Tetragonal Hf2SiMoN4 from first principles

This crystal was derived from Hf2TiMoN4 (P4mm; itself made from TiN by substitution) by replacing Ti by Si.

Method
PBE: plane-wave DFT (VASP), gave the structure
PET-OMat-S: machine-learned potential, relaxed for itself

Computing times, on virtual CPUs of a shared server
Method | k-points | One run
PBE (VASP) | 13×13×5 | 2 min on 1 CPU
PET-OMat-S | n/a | under 1 s on 1 CPU
One run is the wall time to compute the 8-atom cell from scratch, at fixed geometry with those k-points, plus any analysis of its bands, orbitals and charges, which differs between methods.

A machine-learned potential finds that this structure, once disturbed, distorts and gains at least 110 meV per atom. The density of states is a broadened average over interpolated bands, and can be 20% or more from the value at the Fermi level itself.

Structure
The crystal is tetragonal (P4mm). Its primitive cell in POSCAR format:
Hf2SiMoN4
1.0
3.1243 0 0
0 3.1243 0
0 0 8.9918
N Si Mo Hf
4 1 1 2
Direct
0 0 0.7393
0.5 0.5 0.5077
0 0 0.2426
0.5 0.5 0.028
0.5 0.5 0.2262
0 0 0.9904
0.5 0.5 0.7686
0 0 0.4972

Stability
At 0 K, PET-OMat-S finds it unstable, with imaginary vibration at the zone centre (down to 374i cm⁻¹).

Properties
Method | Formation energy (eV/atom) | Volume per atom (Å³) | Density of states at E_F (states/eV per atom)
PBE | −0.858 | 10.97 | 0.26
PET-OMat-S | −0.910 | 10.95 | n/a

It has no band gap in PBE, and the states at the Fermi level are mainly Mo d and Hf d.